Hexagonal NbSn3S8 from first principles

NbSn3S8 was built from NbMo3S8 (P-6m2; itself made from MoS2 by substitution) by replacing Mo by Sn.

The geometry is from PBE+D3(BJ) (VASP, 450 eV cutoff) under symmetry constraints.

Computing times, on virtual CPUs of a shared server
Method | k-points | One run
PBE+D3(BJ) (VASP) | 11×11×1 | 94 s on 4 CPUs
One run is the wall time to compute the 12-atom cell from scratch, at fixed geometry with those k-points, plus any analysis of its bands, orbitals and charges, which differs between methods.

A machine-learned potential finds that this structure, once disturbed, distorts and gains at least 189 meV per atom. The density of states is a broadened average over interpolated bands, and can be 20% or more from the value at the Fermi level itself. The orbitals' densities at the program's own Fermi level add up to more than the PBE+D3(BJ) density of states. Two such values in three are over 10% too low, and some by half. The formation energy's elemental references include the S8 molecule.

Formation energy (eV/atom): PBE+D3(BJ) gives −0.449
Volume per atom (Å³): PBE+D3(BJ) gives 20.90
Density of states within 0.4 eV of E_F (states/eV per atom): PBE+D3(BJ) gives 0.30

It has no band gap in PBE+D3(BJ), and the states at the Fermi level are mainly Nb d and S p.

data_NbSn3S8
_symmetry_space_group_name_H-M 'P-6m2'
_symmetry_Int_Tables_number 187
_cell_length_a 3.518
_cell_length_b 3.518
_cell_length_c 23.399
_cell_angle_alpha 90
_cell_angle_beta 90
_cell_angle_gamma 120
loop_
_atom_site_label
_atom_site_fract_x
_atom_site_fract_y
_atom_site_fract_z
S1 0.3333 0.6667 0.1768
S2 0.6667 0.3333 0.0634
S3 0.3333 0.6667 0.3156
S4 0.6667 0.3333 0.4307
Nb1 0.3333 0.6667 0
Sn1 0.6667 0.3333 0.2464
Sn2 0.3333 0.6667 0.5